Relaxed structures: Bi2Se3

In Bi2Se3, one Bi atom in 14 was replaced by Al or Pt. All runs used one cell of 35 atoms, in which the atoms and the lattice relaxed.

Bi2Se3 (R-3m), relaxed in r2SCAN+rVV10:
{"group": "R-3m", "cell": {"a": 4.144, "c": 29.288}, "sites": [["Bi", "6c", 0, 0, 0.3993], ["Se", "3a", 0, 0, 0], ["Se", "6c", 0, 0, 0.2143]]}

Al substituting for Bi in Bi2Se3 (R-3m), 1 in 14, relaxed in r2SCAN+rVV10:
{"group": "R3", "cell": {"a": 10.877, "c": 29.271}, "sites": [["Al", "3a", 0, 0, 0.2498], ["Bi", "3a", 0, 0, 0.4582], ["Bi", "9b", 0.0493, 0.8104, 0.1251], ["Bi", "9b", 0.0529, 0.8099, 0.9238], ["Bi", "9b", 0.1421, 0.4245, 0.2576], ["Bi", "9b", 0.1435, 0.4287, 0.4584], ["Se", "3a", 0, 0, 0.071], ["Se", "3a", 0, 0, 0.6441], ["Se", "3a", 0, 0, 0.8574], ["Se", "9b", 0.0407, 0.8059, 0.7383], ["Se", "9b", 0.0407, 0.8333, 0.3023], ["Se", "9b", 0.0505, 0.8108, 0.5237], ["Se", "9b", 0.1414, 0.4274, 0.0714], ["Se", "9b", 0.1438, 0.4262, 0.644], ["Se", "9b", 0.1593, 0.45, 0.8619]]}

Al substituting for Bi in Bi2Se3 (R-3m), 1 in 14, relaxed in rVV10:
{"group": "R3", "cell": {"a": 11.104, "c": 29.007}, "sites": [["Al", "3a", 0, 0, 0.7479], ["Bi", "3a", 0, 0, 0.5433], ["Bi", "9b", 0.0473, 0.2379, 0.2098], ["Bi", "9b", 0.0506, 0.242, 0.4077], ["Bi", "9b", 0.1434, 0.7195, 0.7414], ["Bi", "9b", 0.1435, 0.7158, 0.5432], ["Se", "3a", 0, 0, 0.1423], ["Se", "3a", 0, 0, 0.353], ["Se", "3a", 0, 0, 0.932], ["Se", "9b", 0.0427, 0.2166, 0.8048], ["Se", "9b", 0.0471, 0.2392, 0.5982], ["Se", "9b", 0.0511, 0.2404, 0.0196], ["Se", "9b", 0.1391, 0.7075, 0.9314], ["Se", "9b", 0.1445, 0.7177, 0.1428], ["Se", "9b", 0.1666, 0.7074, 0.3615]]}

Pt substituting for Bi in Bi2Se3 (R-3m), 1 in 14, relaxed in r2SCAN+rVV10:
{"group": "R3", "cell": {"a": 10.906, "c": 29.003}, "sites": [["Bi", "3a", 0, 0, 0.4578], ["Bi", "9b", 0.0492, 0.8098, 0.1251], ["Bi", "9b", 0.0517, 0.8105, 0.9242], ["Bi", "9b", 0.1419, 0.4283, 0.4579], ["Bi", "9b", 0.1427, 0.4262, 0.2581], ["Pt", "3a", 0, 0, 0.2482], ["Se", "3a", 0, 0, 0.0712], ["Se", "3a", 0, 0, 0.6458], ["Se", "3a", 0, 0, 0.8572], ["Se", "9b", 0.0394, 0.8051, 0.7374], ["Se", "9b", 0.0402, 0.8362, 0.3018], ["Se", "9b", 0.0516, 0.8112, 0.5237], ["Se", "9b", 0.1418, 0.4279, 0.0707], ["Se", "9b", 0.1429, 0.4256, 0.6449], ["Se", "9b", 0.1615, 0.4525, 0.863]]}

Pt substituting for Bi in Bi2Se3 (R-3m), 1 in 14, relaxed in rVV10:
{"group": "R3", "cell": {"a": 11.15, "c": 28.652}, "sites": [["Bi", "3a", 0, 0, 0.6868], ["Bi", "9b", 0.0472, 0.2384, 0.3536], ["Bi", "9b", 0.0496, 0.2403, 0.5499], ["Bi", "9b", 0.1433, 0.716, 0.686], ["Bi", "9b", 0.1438, 0.7179, 0.8838], ["Pt", "3a", 0, 0, 0.8923], ["Se", "3a", 0, 0, 0.0747], ["Se", "3a", 0, 0, 0.2856], ["Se", "3a", 0, 0, 0.4941], ["Se", "9b", 0.0424, 0.2136, 0.9462], ["Se", "9b", 0.047, 0.2385, 0.7421], ["Se", "9b", 0.0504, 0.2407, 0.1616], ["Se", "9b", 0.1379, 0.7064, 0.0755], ["Se", "9b", 0.1451, 0.7188, 0.2857], ["Se", "9b", 0.1685, 0.7071, 0.5044]]}
